Relaxed structures: Pt3TeS4Se

In a sheet of Pt3TeS4Se, one S atom in 16 (site 1 of 2) was replaced by P or I. All runs used one cell of 36 atoms, in which the atoms and the in-plane lattice relaxed.

A sheet of Pt3TeS4Se, relaxed in r2SCAN:
36
Lattice="12.5913 0 0 -6.2957 10.9044 0 0 0 15.7314" pbc="T T F"
S 2.139 0.03 6.502
S 8.434 0.03 6.502
S 5.2 1.837 6.502
S 11.496 1.837 6.502
S 2.104 3.585 6.502
S 8.4 3.585 6.502
S -1.009 5.482 6.502
S 5.287 5.482 6.502
S 2.053 7.289 6.502
S 8.348 7.289 6.502
S -1.043 9.037 6.502
S 5.252 9.037 6.502
Pt 1.013 1.795 7.722
Pt 7.309 1.795 7.722
Pt -2.1 3.677 7.722
Pt 4.195 3.677 7.722
Pt 1.087 5.432 7.722
Pt 7.383 5.432 7.722
Pt -2.135 7.247 7.722
Pt 4.161 7.247 7.722
Pt -5.248 9.13 7.722
Pt 1.048 9.13 7.722
Pt -2.061 10.884 7.722
Pt 4.235 10.884 7.722
S 0 0 8.903
S 6.296 0 8.903
S -3.148 5.452 8.903
S 3.148 5.452 8.903
Se 0 3.635 9.057
Se 6.296 3.635 9.057
Se -3.148 9.087 9.057
Se 3.148 9.087 9.057
Te 3.148 1.817 9.248
Te 9.443 1.817 9.248
Te 0 7.27 9.248
Te 6.296 7.27 9.248

A sheet of Pt3TeS4Se, relaxed in PBEsol:
36
Lattice="12.5684 0 0 -6.2842 10.8845 0 0 0 15.7314" pbc="T T F"
S 2.136 0.03 6.524
S 8.42 0.03 6.524
S 5.191 1.835 6.524
S 11.475 1.835 6.524
S 2.1 3.578 6.524
S 8.384 3.578 6.524
S -1.006 5.472 6.524
S 5.278 5.472 6.524
S 2.048 7.277 6.524
S 8.333 7.277 6.524
S -1.042 9.02 6.524
S 5.242 9.02 6.524
Pt 1.009 1.791 7.719
Pt 7.294 1.791 7.719
Pt -2.096 3.673 7.719
Pt 4.188 3.673 7.719
Pt 1.087 5.421 7.719
Pt 7.371 5.421 7.719
Pt -2.133 7.233 7.719
Pt 4.151 7.233 7.719
Pt -5.238 9.115 7.719
Pt 1.046 9.115 7.719
Pt -2.055 10.863 7.719
Pt 4.229 10.863 7.719
S 0 0 8.881
S 6.284 0 8.881
S -3.142 5.442 8.881
S 3.142 5.442 8.881
Se 0 3.628 9.039
Se 6.284 3.628 9.039
Se -3.142 9.07 9.039
Se 3.142 9.07 9.039
Te 3.142 1.814 9.23
Te 9.426 1.814 9.23
Te 0 7.256 9.23
Te 6.284 7.256 9.23

P substituting for S (site 1 of 2) in a sheet of Pt3TeS4Se, 1 in 16, relaxed in r2SCAN:
36
Lattice="12.6181 0.0013 0 -6.3079 10.928 0 0 0 15.7314" pbc="T T F"
S 2.137 0.011 6.509
S 8.447 0.024 6.498
S 5.233 1.835 6.503
S 11.511 1.824 6.504
S 8.423 3.588 6.503
S -1.032 5.513 6.485
S 5.321 5.495 6.496
S 2.05 7.333 6.484
S 8.374 7.303 6.498
S -1.048 9.06 6.507
S 5.265 9.051 6.5
P 2.104 3.607 6.671
Pt 1.01 1.793 7.7
Pt 7.333 1.796 7.725
Pt -2.106 3.686 7.709
Pt 4.219 3.689 7.69
Pt 7.411 5.442 7.721
Pt 1.074 5.473 7.671
Pt -2.139 7.266 7.724
Pt 4.171 7.265 7.703
Pt -5.261 9.136 7.724
Pt 1.045 9.152 7.724
Pt -2.062 10.906 7.72
Pt 4.238 10.896 7.721
S 6.308 0.005 8.903
S -3.144 5.464 8.897
S 3.141 5.466 8.856
S 6.274 10.865 8.945
Se 0.011 3.663 9.014
Se 3.149 9.096 9.047
Se 6.384 3.642 9.106
Se -3.157 9.109 9.056
Te 3.154 1.838 9.215
Te 9.475 1.82 9.238
Te 6.304 7.272 9.237
Te -0.036 7.347 9.31

P substituting for S (site 1 of 2) in a sheet of Pt3TeS4Se, 1 in 16, relaxed in PBEsol:
36
Lattice="12.5956 0.0022 0 -6.2959 10.9082 0 0 0 15.7314" pbc="T T F"
S 2.133 0.007 6.533
S 8.434 0.025 6.522
S 5.226 1.832 6.526
S 11.488 1.821 6.528
S 8.407 3.582 6.526
S -1.03 5.503 6.508
S 5.315 5.487 6.52
S 2.048 7.323 6.507
S 8.357 7.292 6.522
S -1.047 9.043 6.529
S 5.256 9.035 6.524
P 2.1 3.599 6.69
Pt 1.002 1.781 7.7
Pt 7.319 1.792 7.722
Pt -2.102 3.681 7.706
Pt 4.22 3.685 7.69
Pt 7.4 5.432 7.718
Pt 1.072 5.467 7.671
Pt -2.137 7.253 7.719
Pt 4.163 7.252 7.7
Pt -5.251 9.12 7.722
Pt 1.045 9.139 7.719
Pt -2.057 10.885 7.716
Pt 4.232 10.876 7.719
S 3.136 5.455 8.832
S 6.296 0.004 8.88
S -3.137 5.453 8.874
S 6.264 10.848 8.921
Se 0.013 3.656 8.994
Se -3.149 9.092 9.037
Se 3.144 9.079 9.03
Se 6.372 3.636 9.085
Te 3.148 1.836 9.195
Te 9.457 1.819 9.222
Te 6.292 7.26 9.221
Te -0.035 7.334 9.289

I substituting for S (site 1 of 2) in a sheet of Pt3TeS4Se, 1 in 16, relaxed in r2SCAN:
36
Lattice="12.6244 0.0031 0 -6.3095 10.9358 0 0 0 15.7314" pbc="T T F"
I 2.104 3.513 5.872
S 5.269 1.822 6.509
S 11.46 1.816 6.495
S 8.415 3.603 6.543
S -1.046 5.542 6.514
S 5.351 5.536 6.512
S 2.057 7.372 6.519
S 5.27 9.075 6.546
S -4.157 10.882 6.496
S 8.453 0.027 6.57
S 8.369 7.309 6.571
S -1.034 9.052 6.553
Pt 0.977 1.729 7.636
Pt -2.106 3.691 7.726
Pt 4.264 3.701 7.661
Pt 1.066 5.52 7.679
Pt 4.178 7.278 7.734
Pt -2.059 10.913 7.733
Pt 7.34 1.8 7.773
Pt 7.411 5.45 7.775
Pt -2.142 7.275 7.778
Pt -5.261 9.147 7.777
Pt 1.049 9.157 7.782
Pt 4.239 10.914 7.775
S 3.143 5.448 8.829
S 0.018 0.034 8.919
S -3.141 5.454 8.945
S 6.296 0.007 8.95
Se 0.044 3.645 8.966
Se 6.305 3.641 9.09
Se -3.139 9.131 9.106
Se 3.164 9.101 9.104
Te 3.128 1.86 9.166
Te 9.481 1.853 9.292
Te -0.02 7.309 9.325
Te 6.296 7.288 9.295

I substituting for S (site 1 of 2) in a sheet of Pt3TeS4Se, 1 in 16, relaxed in PBEsol:
36
Lattice="12.5992 0.0082 0 -6.2925 10.9114 0 0 0 15.7314" pbc="T T F"
I 2.095 3.513 5.927
S 5.252 1.826 6.53
S 11.437 1.819 6.518
S -1.038 5.525 6.531
S 5.343 5.528 6.536
S 2.06 7.357 6.537
S -4.145 10.863 6.518
S 8.44 0.03 6.592
S 8.4 3.597 6.565
S 8.353 7.3 6.593
S -1.03 9.034 6.569
S 5.264 9.058 6.573
Pt 0.972 1.725 7.635
Pt -2.099 3.685 7.722
Pt 4.256 3.7 7.66
Pt 1.072 5.502 7.67
Pt 4.171 7.265 7.733
Pt -2.05 10.892 7.726
Pt 7.324 1.799 7.766
Pt 7.4 5.439 7.773
Pt -2.136 7.259 7.768
Pt -5.247 9.129 7.777
Pt 1.049 9.141 7.775
Pt 4.237 10.893 7.775
S 3.138 5.44 8.811
S 0.016 0.03 8.903
S 6.282 0.009 8.922
S -3.13 5.444 8.92
Se 0.046 3.638 8.951
Se 6.298 3.635 9.073
Se -3.125 9.113 9.084
Se 3.158 9.084 9.085
Te 3.12 1.86 9.152
Te 9.461 1.857 9.274
Te -0.01 7.284 9.293
Te 6.286 7.276 9.278
